Relaxed structures: MgCdSe2

Biaxial strain was applied to MgCdSe2 in the (10-10) plane. Positive strain is tensile. Indices refer to the conventional cell of the ordered crystal (R3m). On the cubic axes of the simpler crystal in which Mg and Cd aren't told apart, (10-10) is of the type {211}. The atoms and the rest of the lattice relaxed, so that the only stress is the imposed one.

MgCdSe2 (R3m), relaxed in PBE (our DFT code):
{"group": "R3m", "cell": {"a": 4.315, "c": 21.066}, "sites": [["Cd", "3a", 0, 0, 0.9992], ["Mg", "3a", 0, 0, 0.5011], ["Se", "3a", 0, 0, 0.3778], ["Se", "3a", 0, 0, 0.872]]}

MgCdSe2 (R3m), relaxed in RPBE (VASP):
{"group": "R3m", "cell": {"a": 4.369, "c": 21.356}, "sites": [["Cd", "3a", 0, 0, 0.0009], ["Mg", "3a", 0, 0, 0.499], ["Se", "3a", 0, 0, 0.1282], ["Se", "3a", 0, 0, 0.6219]]}

MgCdSe2 (R3m), -1% biaxial strain in the (10-10) plane, relaxed in PBE (our DFT code):
{"group": "Cm", "cell": {"a": 7.549, "b": 4.272, "c": 7.415, "beta": 110.36}, "sites": [["Cd", "2a", 0.0005, 0, 0.9984], ["Mg", "2a", 0.0022, 0.5, 0.5044], ["Se", "2a", 0.3706, 0.5, 0.6146], ["Se", "2a", 0.3767, 0, 0.1326]]}

MgCdSe2 (R3m), -1% biaxial strain in the (10-10) plane, relaxed in RPBE (VASP):
{"group": "Cm", "cell": {"a": 7.638, "b": 4.325, "c": 7.514, "beta": 110.3}, "sites": [["Cd", "2a", 0.0004, 0, 0.9982], ["Mg", "2a", 0.0019, 0.5, 0.504], ["Se", "2a", 0.3705, 0.5, 0.6141], ["Se", "2a", 0.3772, 0, 0.1337]]}

MgCdSe2 (R3m), -1% biaxial strain in the (10-10) plane, relaxed in r2SCAN (our DFT code):
{"group": "Cm", "cell": {"a": 7.481, "b": 4.232, "c": 7.354, "beta": 110.39}, "sites": [["Cd", "2a", 0.0005, 0, 0.9983], ["Mg", "2a", 0.0022, 0.5, 0.5044], ["Se", "2a", 0.3706, 0.5, 0.6147], ["Se", "2a", 0.3767, 0, 0.1327]]}

MgCdSe2 (R3m), -1% biaxial strain in the (10-10) plane, relaxed in PBEsol (SIESTA):
{"group": "Cm", "cell": {"a": 7.466, "b": 4.218, "c": 7.313, "beta": 110.51}, "sites": [["Cd", "2a", 0.499, 0.5, 0.0001], ["Mg", "2a", 0.4978, 0, 0.4961], ["Se", "2a", 0.1246, 0.5, 0.8708], ["Se", "2a", 0.1286, 0, 0.383]]}

MgCdSe2 (R3m), -0.5% biaxial strain in the (10-10) plane, relaxed in PBE (our DFT code):
{"group": "Cm", "cell": {"a": 7.511, "b": 4.293, "c": 7.433, "beta": 109.95}, "sites": [["Cd", "2a", 0.4998, 0.5, 0.9979], ["Mg", "2a", 0.0016, 0.5, 0.5038], ["Se", "2a", 0.3713, 0.5, 0.6153], ["Se", "2a", 0.3773, 0, 0.133]]}

MgCdSe2 (R3m), -0.5% biaxial strain in the (10-10) plane, relaxed in RPBE (VASP):
{"group": "Cm", "cell": {"a": 7.602, "b": 4.347, "c": 7.533, "beta": 109.91}, "sites": [["Cd", "2a", 0.4998, 0.5, 0.9978], ["Mg", "2a", 0.0014, 0.5, 0.5035], ["Se", "2a", 0.3711, 0.5, 0.6147], ["Se", "2a", 0.3777, 0, 0.134]]}

MgCdSe2 (R3m), -0.5% biaxial strain in the (10-10) plane, relaxed in r2SCAN (our DFT code):
{"group": "Cm", "cell": {"a": 7.442, "b": 4.253, "c": 7.371, "beta": 109.95}, "sites": [["Cd", "2a", 0.0002, 0, 0.0023], ["Mg", "2a", 0.4984, 0, 0.4962], ["Se", "2a", 0.1227, 0.5, 0.8669], ["Se", "2a", 0.1287, 0, 0.3846]]}

MgCdSe2 (R3m), -0.5% biaxial strain in the (10-10) plane, relaxed in PBEsol (SIESTA):
{"group": "Cm", "cell": {"a": 7.423, "b": 4.24, "c": 7.328, "beta": 110.05}, "sites": [["Cd", "2a", 0.0003, 0, 0.9994], ["Mg", "2a", 0.0015, 0.5, 0.5031], ["Se", "2a", 0.3721, 0.5, 0.6178], ["Se", "2a", 0.3761, 0, 0.1296]]}

MgCdSe2 (R3m), +0.5% biaxial strain in the (10-10) plane, relaxed in PBE (our DFT code):
{"group": "Cm", "cell": {"a": 7.437, "b": 4.336, "c": 7.469, "beta": 109.12}, "sites": [["Cd", "2a", 0.4985, 0.5, 0.997], ["Mg", "2a", 0.0006, 0.5, 0.5028], ["Se", "2a", 0.3726, 0.5, 0.6165], ["Se", "2a", 0.3783, 0, 0.1337]]}

MgCdSe2 (R3m), +0.5% biaxial strain in the (10-10) plane, relaxed in RPBE (VASP):
{"group": "Cm", "cell": {"a": 7.533, "b": 4.391, "c": 7.572, "beta": 109.12}, "sites": [["Cd", "2a", 0.0015, 0, 0.0029], ["Mg", "2a", 0.4994, 0, 0.4975], ["Se", "2a", 0.1214, 0.5, 0.8654], ["Se", "2a", 0.1276, 0, 0.3842]]}

MgCdSe2 (R3m), +0.5% biaxial strain in the (10-10) plane, relaxed in r2SCAN (our DFT code):
{"group": "Cm", "cell": {"a": 7.365, "b": 4.296, "c": 7.404, "beta": 109.07}, "sites": [["Cd", "2a", 0.4983, 0.5, 0.9968], ["Mg", "2a", 0.0006, 0.5, 0.5026], ["Se", "2a", 0.3728, 0.5, 0.6168], ["Se", "2a", 0.3783, 0, 0.1338]]}

MgCdSe2 (R3m), +0.5% biaxial strain in the (10-10) plane, relaxed in PBEsol (SIESTA):
{"group": "Cm", "cell": {"a": 7.339, "b": 4.282, "c": 7.358, "beta": 109.1}, "sites": [["Cd", "2a", 0.4989, 0.5, 0.9983], ["Mg", "2a", 0.0003, 0.5, 0.5019], ["Se", "2a", 0.3736, 0.5, 0.6193], ["Se", "2a", 0.3772, 0, 0.1304]]}

MgCdSe2 (R3m), +1% biaxial strain in the (10-10) plane, relaxed in PBE (our DFT code):
{"group": "Cm", "cell": {"a": 7.4, "b": 4.358, "c": 7.487, "beta": 108.7}, "sites": [["Cd", "2a", 0.4979, 0.5, 0.9966], ["Mg", "2a", 0.0001, 0.5, 0.5023], ["Se", "2a", 0.3733, 0.5, 0.6171], ["Se", "2a", 0.3788, 0, 0.134]]}

MgCdSe2 (R3m), +1% biaxial strain in the (10-10) plane, relaxed in RPBE (VASP):
{"group": "Cm", "cell": {"a": 7.498, "b": 4.412, "c": 7.592, "beta": 108.74}, "sites": [["Cd", "2a", 0.4979, 0.5, 0.9967], ["Mg", "2a", 0.0001, 0.5, 0.502], ["Se", "2a", 0.373, 0.5, 0.6163], ["Se", "2a", 0.379, 0, 0.1349]]}

MgCdSe2 (R3m), +1% biaxial strain in the (10-10) plane, relaxed in r2SCAN (our DFT code):
{"group": "Cm", "cell": {"a": 7.327, "b": 4.317, "c": 7.422, "beta": 108.63}, "sites": [["Cd", "2a", 0.0023, 0, 0.0037], ["Mg", "2a", 0.5, 0, 0.4979], ["Se", "2a", 0.1212, 0.5, 0.8659], ["Se", "2a", 0.1266, 0, 0.3826]]}

MgCdSe2 (R3m), +1% biaxial strain in the (10-10) plane, relaxed in PBEsol (SIESTA):
{"group": "Cm", "cell": {"a": 7.298, "b": 4.304, "c": 7.374, "beta": 108.63}, "sites": [["Cd", "2a", 0.0019, 0, 0.0022], ["Mg", "2a", 0.0002, 0.5, 0.4986], ["Se", "2a", 0.1222, 0.5, 0.8692], ["Se", "2a", 0.1256, 0, 0.38]]}

MgCdSe2 (R3m), +1% biaxial strain in the (10-10) plane, other dimensions held, relaxed in PBE (our DFT code):
{"group": "Cm", "cell": {"a": 7.474, "b": 4.358, "c": 7.517, "beta": 109.35}, "sites": [["Cd", "2a", 0.0016, 0, 0.0028], ["Mg", "2a", 0.4997, 0, 0.4974], ["Se", "2a", 0.1216, 0.5, 0.8666], ["Se", "2a", 0.1272, 0, 0.3832]]}

MgCdSe2 (R3m), +1% biaxial strain in the (10-10) plane, other dimensions held, relaxed in RPBE (VASP):
{"group": "Cm", "cell": {"a": 7.567, "b": 4.412, "c": 7.62, "beta": 109.33}, "sites": [["Cd", "2a", 0.0016, 0, 0.0028], ["Mg", "2a", 0.4997, 0, 0.4977], ["Se", "2a", 0.1213, 0.5, 0.8655], ["Se", "2a", 0.1274, 0, 0.384]]}

MgCdSe2 (R3m), +1% biaxial strain in the (10-10) plane, other dimensions held, relaxed in r2SCAN (our DFT code):
{"group": "Cm", "cell": {"a": 7.404, "b": 4.317, "c": 7.453, "beta": 109.34}, "sites": [["Cd", "2a", 0.0018, 0, 0.003], ["Mg", "2a", 0.4996, 0, 0.4975], ["Se", "2a", 0.1216, 0.5, 0.8665], ["Se", "2a", 0.127, 0, 0.383]]}

MgCdSe2 (R3m), +1% biaxial strain in the (10-10) plane, other dimensions held, relaxed in PBEsol (SIESTA):
{"group": "Cm", "cell": {"a": 7.38, "b": 4.304, "c": 7.408, "beta": 109.39}, "sites": [["Cd", "2a", 0.0013, 0, 0.0015], ["Mg", "2a", 0.4999, 0, 0.4982], ["Se", "2a", 0.1227, 0.5, 0.87], ["Se", "2a", 0.1261, 0, 0.3803]]}
